Relaxed structures: Al4As3Sb

In Al4As3Sb, every Al atom was replaced by Ga or In. Each began in the structure of Al4As3Sb, and the atoms and the lattice relaxed within its symmetry.

Al4As3Sb (Cm), relaxed in r2SCAN+D4:
{"group": "Cm", "cell": {"a": 13.427, "b": 8.157, "c": 9.743, "beta": 133.5}, "sites": [["Al", "2a", 0.3358, 0.5, 0.6687], ["Al", "2a", 0.3451, 0, 0.6814], ["Al", "2a", 0.4036, 0.5, 0.3174], ["Al", "2a", 0.4272, 0, 0.3333], ["Al", "4b", 0.0757, 0.2578, 0.1595], ["Al", "4b", 0.1666, 0.2607, 0.8403], ["As", "2a", 0.1505, 0.5, 0.6696], ["As", "2a", 0.2242, 0.5, 0.3308], ["As", "4b", 0.3944, 0.2515, 0.1643], ["As", "4b", 0.4806, 0.25, 0.836], ["Sb", "2a", 0.1424, 0, 0.6657], ["Sb", "2a", 0.2324, 0, 0.3328]]}

Ga4As3Sb (Cm), relaxed in r2SCAN:
{"group": "Cm", "cell": {"a": 13.45, "b": 8.155, "c": 9.751, "beta": 133.57}, "sites": [["As", "2a", 0.15, 0.5, 0.6697], ["As", "2a", 0.2241, 0.5, 0.3299], ["As", "4b", 0.3945, 0.2514, 0.1641], ["As", "4b", 0.4807, 0.249, 0.8361], ["Ga", "2a", 0.3355, 0.5, 0.6686], ["Ga", "2a", 0.3438, 0, 0.68], ["Ga", "2a", 0.4049, 0.5, 0.3189], ["Ga", "2a", 0.426, 0, 0.333], ["Ga", "4b", 0.0764, 0.2568, 0.1602], ["Ga", "4b", 0.1665, 0.2596, 0.8398], ["Sb", "2a", 0.1431, 0, 0.6663], ["Sb", "2a", 0.2324, 0, 0.3332]]}

Ga4As3Sb (Cm), relaxed in PBEsol:
{"group": "Cm", "cell": {"a": 13.418, "b": 8.138, "c": 9.73, "beta": 133.56}, "sites": [["As", "2a", 0.1502, 0.5, 0.6696], ["As", "2a", 0.2239, 0.5, 0.33], ["As", "4b", 0.3945, 0.2516, 0.1641], ["As", "4b", 0.4808, 0.2492, 0.8362], ["Ga", "2a", 0.3358, 0.5, 0.6686], ["Ga", "2a", 0.3438, 0, 0.6802], ["Ga", "2a", 0.4044, 0.5, 0.3186], ["Ga", "2a", 0.4264, 0, 0.3331], ["Ga", "4b", 0.0764, 0.2566, 0.1602], ["Ga", "4b", 0.1664, 0.2599, 0.8397], ["Sb", "2a", 0.1428, 0, 0.666], ["Sb", "2a", 0.2327, 0, 0.3335]]}

Ga4As3Sb (Cm), relaxed in r2SCAN+D4:
{"group": "Cm", "cell": {"a": 13.394, "b": 8.119, "c": 9.709, "beta": 133.58}, "sites": [["As", "2a", 0.1502, 0.5, 0.6697], ["As", "2a", 0.224, 0.5, 0.33], ["As", "4b", 0.3945, 0.2515, 0.1641], ["As", "4b", 0.4807, 0.2491, 0.8361], ["Ga", "2a", 0.3356, 0.5, 0.6686], ["Ga", "2a", 0.3438, 0, 0.68], ["Ga", "2a", 0.4046, 0.5, 0.3188], ["Ga", "2a", 0.4263, 0, 0.3331], ["Ga", "4b", 0.0763, 0.2567, 0.1602], ["Ga", "4b", 0.1664, 0.2597, 0.8398], ["Sb", "2a", 0.143, 0, 0.6661], ["Sb", "2a", 0.2326, 0, 0.3333]]}

In4As3Sb (Cm), relaxed in r2SCAN:
{"group": "Cm", "cell": {"a": 14.442, "b": 8.778, "c": 10.484, "beta": 133.49}, "sites": [["As", "2a", 0.1504, 0.5, 0.6696], ["As", "2a", 0.2242, 0.5, 0.3307], ["As", "4b", 0.3946, 0.2515, 0.1646], ["As", "4b", 0.4804, 0.2496, 0.8356], ["In", "2a", 0.3358, 0.5, 0.6684], ["In", "2a", 0.3428, 0, 0.6789], ["In", "2a", 0.4047, 0.5, 0.3194], ["In", "2a", 0.4266, 0, 0.3337], ["In", "4b", 0.0767, 0.2563, 0.1605], ["In", "4b", 0.1665, 0.2596, 0.8394], ["Sb", "2a", 0.1426, 0, 0.6659], ["Sb", "2a", 0.2326, 0, 0.333]]}

In4As3Sb (Cm), relaxed in PBEsol:
{"group": "Cm", "cell": {"a": 14.374, "b": 8.74, "c": 10.436, "beta": 133.47}, "sites": [["As", "2a", 0.1504, 0.5, 0.6695], ["As", "2a", 0.2241, 0.5, 0.3308], ["As", "4b", 0.3945, 0.2515, 0.1646], ["As", "4b", 0.4804, 0.2498, 0.8357], ["In", "2a", 0.336, 0.5, 0.6684], ["In", "2a", 0.3428, 0, 0.6791], ["In", "2a", 0.4044, 0.5, 0.3192], ["In", "2a", 0.4269, 0, 0.3338], ["In", "4b", 0.0767, 0.2561, 0.1606], ["In", "4b", 0.1665, 0.2596, 0.8393], ["Sb", "2a", 0.1423, 0, 0.6656], ["Sb", "2a", 0.2328, 0, 0.3332]]}

In4As3Sb (Cm), relaxed in r2SCAN+D4:
{"group": "Cm", "cell": {"a": 14.391, "b": 8.745, "c": 10.448, "beta": 133.5}, "sites": [["As", "2a", 0.1505, 0.5, 0.6696], ["As", "2a", 0.2241, 0.5, 0.3307], ["As", "4b", 0.3946, 0.2516, 0.1646], ["As", "4b", 0.4804, 0.2497, 0.8357], ["In", "2a", 0.3359, 0.5, 0.6684], ["In", "2a", 0.3428, 0, 0.6789], ["In", "2a", 0.4044, 0.5, 0.3193], ["In", "2a", 0.4269, 0, 0.3338], ["In", "4b", 0.0766, 0.2561, 0.1605], ["In", "4b", 0.1665, 0.2596, 0.8394], ["Sb", "2a", 0.1424, 0, 0.6657], ["Sb", "2a", 0.2328, 0, 0.3331]]}

Ga4As3Sb (Cm), held on the lattice of Al4As3Sb, relaxed in r2SCAN:
{"group": "Cm", "cell": {"a": 13.471, "b": 8.185, "c": 9.776, "beta": 133.5}, "sites": [["As", "2a", 0.1498, 0.5, 0.6697], ["As", "2a", 0.224, 0.5, 0.3299], ["As", "4b", 0.3945, 0.2514, 0.164], ["As", "4b", 0.4807, 0.2489, 0.8361], ["Ga", "2a", 0.3355, 0.5, 0.6686], ["Ga", "2a", 0.3439, 0, 0.68], ["Ga", "2a", 0.4051, 0.5, 0.319], ["Ga", "2a", 0.4259, 0, 0.333], ["Ga", "4b", 0.0765, 0.2569, 0.1601], ["Ga", "4b", 0.1666, 0.2596, 0.8398], ["Sb", "2a", 0.1431, 0, 0.6664], ["Sb", "2a", 0.2322, 0, 0.3332]]}

Ga4As3Sb (Cm), held on the lattice of Al4As3Sb, relaxed in PBEsol:
{"group": "Cm", "cell": {"a": 13.441, "b": 8.175, "c": 9.76, "beta": 133.47}, "sites": [["As", "2a", 0.15, 0.5, 0.6696], ["As", "2a", 0.224, 0.5, 0.33], ["As", "4b", 0.3944, 0.2514, 0.1641], ["As", "4b", 0.4807, 0.249, 0.8361], ["Ga", "2a", 0.3358, 0.5, 0.6686], ["Ga", "2a", 0.3438, 0, 0.6801], ["Ga", "2a", 0.4047, 0.5, 0.3187], ["Ga", "2a", 0.4263, 0, 0.3332], ["Ga", "4b", 0.0765, 0.2568, 0.1602], ["Ga", "4b", 0.1666, 0.2599, 0.8398], ["Sb", "2a", 0.1427, 0, 0.6662], ["Sb", "2a", 0.2324, 0, 0.3333]]}

Ga4As3Sb (Cm), held on the lattice of Al4As3Sb, relaxed in r2SCAN+D4:
{"group": "Cm", "cell": {"a": 13.426, "b": 8.157, "c": 9.743, "beta": 133.5}, "sites": [["As", "2a", 0.1499, 0.5, 0.6696], ["As", "2a", 0.224, 0.5, 0.33], ["As", "4b", 0.3945, 0.2514, 0.164], ["As", "4b", 0.4807, 0.249, 0.8361], ["Ga", "2a", 0.3356, 0.5, 0.6687], ["Ga", "2a", 0.3439, 0, 0.68], ["Ga", "2a", 0.4049, 0.5, 0.3189], ["Ga", "2a", 0.4261, 0, 0.333], ["Ga", "4b", 0.0764, 0.2568, 0.1602], ["Ga", "4b", 0.1665, 0.2596, 0.8398], ["Sb", "2a", 0.143, 0, 0.6662], ["Sb", "2a", 0.2323, 0, 0.3332]]}
